Relaxed structures: Zn2STe

In Zn2STe, every Zn atom was replaced by Mg or Hg. Each began in the structure of Zn2STe, and the atoms and the lattice relaxed within its symmetry.

Zn2STe (P3m1), relaxed in r2SCAN (our DFT code):
{"group": "P3m1", "cell": {"a": 4.074, "c": 19.981}, "sites": [["S", "1b", "1/3", "2/3", 0.2867], ["S", "1b", "1/3", "2/3", 0.9529], ["S", "1c", "2/3", "1/3", 0.8031], ["Te", "1a", 0, 0, 0.1183], ["Te", "1a", 0, 0, 0.6347], ["Te", "1c", "2/3", "1/3", 0.4518], ["Zn", "1a", 0, 0, 0.5036], ["Zn", "1a", 0, 0, 0.986], ["Zn", "1b", "1/3", "2/3", 0.1705], ["Zn", "1b", "1/3", "2/3", 0.8359], ["Zn", "1c", "2/3", "1/3", 0.3197], ["Zn", "1c", "2/3", "1/3", 0.6869]]}

Zn2STe (P3m1), relaxed in SG4 (VASP):
{"group": "P3m1", "cell": {"a": 4.039, "c": 19.855}, "sites": [["S", "1b", "1/3", "2/3", 0.287], ["S", "1b", "1/3", "2/3", 0.953], ["S", "1c", "2/3", "1/3", 0.8036], ["Te", "1a", 0, 0, 0.1178], ["Te", "1a", 0, 0, 0.6345], ["Te", "1c", "2/3", "1/3", 0.4513], ["Zn", "1a", 0, 0, 0.5039], ["Zn", "1a", 0, 0, 0.9856], ["Zn", "1b", "1/3", "2/3", 0.1709], ["Zn", "1b", "1/3", "2/3", 0.8357], ["Zn", "1c", "2/3", "1/3", 0.3192], ["Zn", "1c", "2/3", "1/3", 0.6875]]}

Zn2STe (P3m1), relaxed in r2SCAN+D3(BJ)-ATM+SOC (our DFT code):
{"group": "P3m1", "cell": {"a": 4.055, "c": 19.905}, "sites": [["S", "1b", "1/3", "2/3", 0.2868], ["S", "1b", "1/3", "2/3", 0.9529], ["S", "1c", "2/3", "1/3", 0.8033], ["Te", "1a", 0, 0, 0.1181], ["Te", "1a", 0, 0, 0.6346], ["Te", "1c", "2/3", "1/3", 0.4516], ["Zn", "1a", 0, 0, 0.5037], ["Zn", "1a", 0, 0, 0.9859], ["Zn", "1b", "1/3", "2/3", 0.1707], ["Zn", "1b", "1/3", "2/3", 0.8358], ["Zn", "1c", "2/3", "1/3", 0.3195], ["Zn", "1c", "2/3", "1/3", 0.6871]]}

Zn2STe (P3m1), relaxed in PBEsol0+SOC (our DFT code):
{"group": "P3m1", "cell": {"a": 4.042, "c": 19.863}, "sites": [["S", "1b", "1/3", "2/3", 0.2869], ["S", "1b", "1/3", "2/3", 0.953], ["S", "1c", "2/3", "1/3", 0.8032], ["Te", "1a", 0, 0, 0.1181], ["Te", "1a", 0, 0, 0.6345], ["Te", "1c", "2/3", "1/3", 0.4516], ["Zn", "1a", 0, 0, 0.5037], ["Zn", "1a", 0, 0, 0.9859], ["Zn", "1b", "1/3", "2/3", 0.1706], ["Zn", "1b", "1/3", "2/3", 0.8359], ["Zn", "1c", "2/3", "1/3", 0.3195], ["Zn", "1c", "2/3", "1/3", 0.687]]}

Mg2STe (P3m1), relaxed in r2SCAN (our DFT code):
{"group": "P3m1", "cell": {"a": 4.275, "c": 21.136}, "sites": [["Mg", "1a", 0, 0, 0.5036], ["Mg", "1a", 0, 0, 0.9847], ["Mg", "1b", "1/3", "2/3", 0.1706], ["Mg", "1b", "1/3", "2/3", 0.8371], ["Mg", "1c", "2/3", "1/3", 0.3179], ["Mg", "1c", "2/3", "1/3", 0.6896], ["S", "1b", "1/3", "2/3", 0.2864], ["S", "1b", "1/3", "2/3", 0.9529], ["S", "1c", "2/3", "1/3", 0.8053], ["Te", "1a", 0, 0, 0.1166], ["Te", "1a", 0, 0, 0.6355], ["Te", "1c", "2/3", "1/3", 0.4498]]}

Mg2STe (P3m1), relaxed in HSE06 (VASP):
{"group": "P3m1", "cell": {"a": 4.268, "c": 21.123}, "sites": [["Mg", "1a", 0, 0, 0.5036], ["Mg", "1a", 0, 0, 0.9847], ["Mg", "1b", "1/3", "2/3", 0.1707], ["Mg", "1b", "1/3", "2/3", 0.8372], ["Mg", "1c", "2/3", "1/3", 0.3178], ["Mg", "1c", "2/3", "1/3", 0.6896], ["S", "1b", "1/3", "2/3", 0.2864], ["S", "1b", "1/3", "2/3", 0.9529], ["S", "1c", "2/3", "1/3", 0.8054], ["Te", "1a", 0, 0, 0.1166], ["Te", "1a", 0, 0, 0.6354], ["Te", "1c", "2/3", "1/3", 0.4497]]}

Mg2STe (P3m1), relaxed in PBEsol0+SOC (our DFT code):
{"group": "P3m1", "cell": {"a": 4.242, "c": 21.004}, "sites": [["Mg", "1a", 0, 0, 0.5037], ["Mg", "1a", 0, 0, 0.9845], ["Mg", "1b", "1/3", "2/3", 0.1707], ["Mg", "1b", "1/3", "2/3", 0.8372], ["Mg", "1c", "2/3", "1/3", 0.3177], ["Mg", "1c", "2/3", "1/3", 0.6899], ["S", "1b", "1/3", "2/3", 0.2865], ["S", "1b", "1/3", "2/3", 0.953], ["S", "1c", "2/3", "1/3", 0.8057], ["Te", "1a", 0, 0, 0.1163], ["Te", "1a", 0, 0, 0.6354], ["Te", "1c", "2/3", "1/3", 0.4495]]}

Hg2STe (P3m1), relaxed in r2SCAN (our DFT code):
{"group": "P3m1", "cell": {"a": 4.419, "c": 21.729}, "sites": [["Hg", "1a", 0, 0, 0.5042], ["Hg", "1a", 0, 0, 0.9872], ["Hg", "1b", "1/3", "2/3", 0.17], ["Hg", "1b", "1/3", "2/3", 0.8355], ["Hg", "1c", "2/3", "1/3", 0.3207], ["Hg", "1c", "2/3", "1/3", 0.6858], ["S", "1b", "1/3", "2/3", 0.2873], ["S", "1b", "1/3", "2/3", 0.9538], ["S", "1c", "2/3", "1/3", 0.8028], ["Te", "1a", 0, 0, 0.1179], ["Te", "1a", 0, 0, 0.6333], ["Te", "1c", "2/3", "1/3", 0.4514]]}

Hg2STe (P3m1), relaxed in SG4 (VASP):
{"group": "P3m1", "cell": {"a": 4.379, "c": 21.579}, "sites": [["Hg", "1a", 0, 0, 0.5042], ["Hg", "1a", 0, 0, 0.9873], ["Hg", "1b", "1/3", "2/3", 0.1704], ["Hg", "1b", "1/3", "2/3", 0.8355], ["Hg", "1c", "2/3", "1/3", 0.3205], ["Hg", "1c", "2/3", "1/3", 0.6859], ["S", "1b", "1/3", "2/3", 0.2875], ["S", "1b", "1/3", "2/3", 0.954], ["S", "1c", "2/3", "1/3", 0.8027], ["Te", "1a", 0, 0, 0.1178], ["Te", "1a", 0, 0, 0.633], ["Te", "1c", "2/3", "1/3", 0.4512]]}

Hg2STe (P3m1), relaxed in r2SCAN+D3(BJ)-ATM+SOC (our DFT code):
{"group": "P3m1", "cell": {"a": 4.38, "c": 21.579}, "sites": [["Hg", "1a", 0, 0, 0.5044], ["Hg", "1a", 0, 0, 0.987], ["Hg", "1b", "1/3", "2/3", 0.1703], ["Hg", "1b", "1/3", "2/3", 0.8354], ["Hg", "1c", "2/3", "1/3", 0.3203], ["Hg", "1c", "2/3", "1/3", 0.6862], ["S", "1b", "1/3", "2/3", 0.2874], ["S", "1b", "1/3", "2/3", 0.9539], ["S", "1c", "2/3", "1/3", 0.803], ["Te", "1a", 0, 0, 0.1177], ["Te", "1a", 0, 0, 0.6332], ["Te", "1c", "2/3", "1/3", 0.4512]]}

Hg2STe (P3m1), relaxed in PBEsol0+SOC (our DFT code):
{"group": "P3m1", "cell": {"a": 4.333, "c": 21.361}, "sites": [["Hg", "1a", 0, 0, 0.5041], ["Hg", "1a", 0, 0, 0.9876], ["Hg", "1b", "1/3", "2/3", 0.1701], ["Hg", "1b", "1/3", "2/3", 0.8357], ["Hg", "1c", "2/3", "1/3", 0.3199], ["Hg", "1c", "2/3", "1/3", 0.6859], ["S", "1b", "1/3", "2/3", 0.2877], ["S", "1b", "1/3", "2/3", 0.9541], ["S", "1c", "2/3", "1/3", 0.8026], ["Te", "1a", 0, 0, 0.1181], ["Te", "1a", 0, 0, 0.6329], ["Te", "1c", "2/3", "1/3", 0.4513]]}
